Magnetic moments of K2MnAs2O7 (P-421m)

The starting structure is that of Na2ZnV2O7 (P-421m), with Zn replaced by Mn, V replaced by As, and Na replaced by K.

Method
VASP relaxed the atoms and the lattice in PBE+U, with PBE PAW potentials (O, K_sv, Mn_pv, As), a 520 eV cutoff, Gaussian smearing of 0.05 eV, U = 3.9 eV on Mn d and 3×3×4 k-points along the computed cell's own vectors. r2SCAN was run once at that geometry, with no U, from the same starting spins. The spins are collinear and spin–orbit coupling is left out, so no moment has an orbital part. An atom's moment is the part within a sphere round it, so the atoms' moments needn't add up to the cell's. In a test, such moments on V to Ni lay typically 0.2 to 0.4 μB from measured ordered moments. In a test, a search of spin orders like the one below ended with antiparallel spins for three in four known antiferromagnets, and with parallel ones for seven in eight ferromagnets.

Computing times, on virtual CPUs of a shared server
Method | k-points | Work | Runs | Total CPU time
PBE+U (VASP) | 3×3×4 | 1 cell of 24 atoms, relaxed | 5 | 71 min
r2SCAN (VASP) | 3×3×4 | 1 cell of 24 atoms, fixed geometry | 1 | 43 min
A total includes any relaxation, mostly from another method's geometry, and further runs for band edges, spin states, other properties or references, whose cells and meshes can differ.

The PBE+U formation energy is against the pure elements, each relaxed by the same method but with no U on Mn. It includes the fitted corrections of Wang et al. (2021) that the Materials Project uses: −0.687 eV for each O and −1.668 eV for each Mn. In a test on known compounds, such values lay typically 0.05 eV per atom from measured enthalpies, and over 0.18 in one case of ten. It doesn't show whether the crystal is stable against other compounds.

Results
Property | Method and value
Net spin moment of the 24-atom cell | PBE+U gives 0.00 μB, r2SCAN gives 0.00 μB
Formation energy | PBE+U gives −2.017 eV/atom
Volume | PBE+U gives 17.80 Å³ per atom

In PBE+U the state given has antiparallel spins that cancel, and a gap at the computed k-points. Its spins started with sizes of 5 μB on Mn. The crystal was first relaxed from a start with parallel spins, and one other pattern of signs was then tried at that geometry. That lay 3 meV per atom of Mn below the first state, so it was relaxed in its turn and is the one given. The first had parallel spins, with a net moment of 10.00 μB for this cell. So small a difference leaves the true order open. The relaxation kept the symmetry of the atoms and their starting spins. Any distortions of under 0.02 Å were then averaged out.

Structure
The crystal is tetragonal (P-421m). Its 24-atom cell in extended XYZ format, in Å:
24
Lattice="8.5626 0 0 0 8.5626 0 0 0 5.8274" pbc="T T T"
O 5.459 7.385 4.43
O 0 4.281 4.842
O 6.911 7.89 1.059
O 3.609 2.63 1.059
O 1.178 5.459 1.398
O 1.652 0.673 1.059
O 7.385 3.103 1.398
O 4.281 0 0.985
O 4.954 5.933 1.059
O 5.933 3.609 4.768
O 7.89 1.652 4.768
O 3.103 1.178 4.43
O 2.63 4.954 4.768
O 0.673 6.911 4.768
K 1.411 2.87 2.851
K 2.87 7.151 2.977
K 5.693 1.411 2.977
K 7.151 5.693 2.851
Mn 0 0 0
Mn 4.281 4.281 0
As 1.184 5.465 5.546
As 5.465 7.379 0.282
As 3.097 1.184 0.282
As 7.379 3.097 5.546

Spin moments in μB, in the same order of atoms:
PBE+U: 0.00 0.00 0.01 −0.01 0.00 0.01 0.00 0.00 −0.01 −0.01 0.01 0.00 −0.01 0.01 0.00 0.00 0.00 0.00 4.60 −4.60 0.00 0.00 0.00 0.00
r2SCAN: 0.00 0.00 0.03 −0.03 0.00 0.03 0.00 0.00 −0.03 −0.03 0.03 0.00 −0.03 0.03 0.00 0.00 0.00 0.00 4.51 −4.51 0.00 0.00 0.00 0.00